Relaxed structures: BaFI

Superlattices of BaFI and BaHI were built with (100) interfaces. Each has n planes of F and then n of H, and n was varied. Each stands free: its atoms and lattice relaxed, so the two kinds of layer share one in-plane lattice. The two pure crystals are given unstrained, in the same structure.

BaFI (P4/nmm), relaxed in LDA (SIESTA):
{"group": "P4/nmm", "origin": 2, "cell": {"a": 4.572, "c": 7.7}, "sites": [["Ba", "2c", 0.25, 0.25, 0.8292], ["F", "2a", 0.25, 0.75, 0], ["I", "2c", 0.25, 0.25, 0.3504]]}

Ba2HFI2 (P-4m2), 1 + 1 superlattice, relaxed in PBEsol (VASP):
{"group": "P-4m2", "cell": {"a": 4.639, "c": 7.658}, "sites": [["Ba", "2g", 0, 0.5, 0.1711], ["F", "1a", 0, 0, 0], ["H", "1b", 0.5, 0.5, 0], ["I", "2g", 0, 0.5, 0.6557]]}

Ba2HFI2 (P-4m2), 1 + 1 superlattice, relaxed in LDA (SIESTA):
{"group": "P-4m2", "cell": {"a": 4.606, "c": 7.547}, "sites": [["Ba", "2g", 0, 0.5, 0.172], ["F", "1a", 0, 0, 0], ["H", "1b", 0.5, 0.5, 0], ["I", "2g", 0, 0.5, 0.6551]]}

Ba2HFI2 (P21/m), 2 + 2 superlattice, relaxed in PBEsol (VASP):
{"group": "P2_1/m", "cell": {"a": 7.677, "b": 4.635, "c": 9.287, "beta": 90.02}, "sites": [["Ba", "2e", 0.1708, 0.25, 0.3728], ["Ba", "2e", 0.172, 0.25, 0.8766], ["F", "2e", 0.0007, 0.75, 0.8767], ["H", "2e", 0.0004, 0.25, 0.6264], ["I", "2e", 0.3386, 0.75, 0.6215], ["I", "2e", 0.3506, 0.75, 0.1282]]}

Ba2HFI2 (P21/m), 2 + 2 superlattice, relaxed in LDA (SIESTA):
{"group": "P2_1/m", "cell": {"a": 7.568, "b": 4.603, "c": 9.22, "beta": 90.04}, "sites": [["Ba", "2e", 0.1713, 0.25, 0.8766], ["Ba", "2e", 0.174, 0.25, 0.3727], ["F", "2e", 0.0002, 0.75, 0.8757], ["H", "2e", 0.0001, 0.75, 0.3749], ["I", "2e", 0.3415, 0.75, 0.6231], ["I", "2e", 0.3496, 0.75, 0.1265]]}

BaHI (P4/nmm), relaxed in r2SCAN (VASP):
{"group": "P4/nmm", "origin": 2, "cell": {"a": 4.738, "c": 7.808}, "sites": [["Ba", "2c", 0.25, 0.25, 0.8279], ["H", "2a", 0.25, 0.75, 0], ["I", "2c", 0.25, 0.25, 0.3397]]}

BaHI (P4/nmm), relaxed in LDA (SIESTA):
{"group": "P4/nmm", "origin": 2, "cell": {"a": 4.631, "c": 7.497}, "sites": [["Ba", "2c", 0.25, 0.25, 0.8246], ["H", "2a", 0.25, 0.75, 0], ["I", "2c", 0.25, 0.25, 0.3421]]}
